Relaxed structures: Ti3NbAl2C2

One point defect at a time was put into Ti3NbAl2C2: Ti vacancy (site 2 of 3); Nb interstitial. The perfect cell has 32 atoms. Its lattice was held, and the atoms relaxed.

Ti3NbAl2C2 (P3m1), relaxed in PBE (Quantum ESPRESSO):
{"group": "P3m1", "cell": {"a": 3.069, "c": 13.847}, "sites": [["Al", "1a", 0, 0, 0.248], ["Al", "1c", "2/3", "1/3", 0.7534], ["C", "1b", "1/3", "2/3", 0.0006], ["C", "1b", "1/3", "2/3", 0.4954], ["Nb", "1a", 0, 0, 0.5882], ["Ti", "1a", 0, 0, 0.9174], ["Ti", "1c", "2/3", "1/3", 0.0834], ["Ti", "1c", "2/3", "1/3", 0.4136]]}

A neutral Ti vacancy (site 2 of 3) in Ti3NbAl2C2 (P3m1), 32-atom cell, relaxed in PBE (Quantum ESPRESSO):
{"group": "P3m1", "cell": {"a": 6.138, "c": 13.847}, "sites": [["Al", "1a", 0, 0, 0.7526], ["Al", "1b", "1/3", "2/3", 0.2455], ["Al", "3d", 0.0053, 0.5026, 0.752], ["Al", "3d", 0.3384, 0.1692, 0.2468], ["C", "1c", "2/3", "1/3", 0.504], ["C", "1c", "2/3", "1/3", 0.9968], ["C", "3d", 0.1603, 0.3207, 0.0031], ["C", "3d", 0.1664, 0.3328, 0.5038], ["Nb", "1a", 0, 0, 0.4108], ["Nb", "3d", 0.5002, 0.0003, 0.4116], ["Ti", "1a", 0, 0, 0.0876], ["Ti", "1b", "1/3", "2/3", 0.5858], ["Ti", "3d", 0.0078, 0.5039, 0.0789], ["Ti", "3d", 0.327, 0.1635, 0.9181], ["Ti", "3d", 0.3328, 0.1664, 0.5859]]}

A neutral Nb interstitial in Ti3NbAl2C2 (P3m1), 32-atom cell, relaxed in PBE (Quantum ESPRESSO):
33
Lattice="6.138 0 0 -3.069 5.3156 0 0 0 13.8467" pbc="T T T"
C -0.076 1.87 0.01
C 2.975 1.855 0.02
C -1.651 4.54 0.028
C 1.444 4.524 0.042
Ti 4.52 2.745 1.131
Ti 2.961 0.078 1.245
Ti 6.012 0.137 1.204
Ti 1.474 2.743 1.205
Al 1.351 1.044 3.482
Nb 3.798 1.535 3.519
Al -0.197 2.883 3.47
Al -2.294 4.042 3.474
Al 1.52 4.513 3.471
Nb 2.967 0.087 5.748
Nb 6.028 0.121 5.781
Nb 1.472 2.747 5.77
Nb 4.523 2.766 5.873
C -0.073 1.875 7.095
C 2.981 1.861 7.098
C 1.441 4.532 7.071
C -1.654 4.553 7.105
Ti 1.441 0.991 8.212
Ti 4.512 0.976 8.214
Ti -0.09 3.658 8.206
Ti 2.958 3.655 8.217
Al 2.979 0.097 10.474
Al 6.041 0.095 10.478
Al 1.426 2.767 10.476
Al 4.513 2.766 10.475
Ti 1.444 0.979 12.74
Ti 4.505 0.971 12.736
Ti 2.964 3.644 12.737
Ti -0.09 3.654 12.75
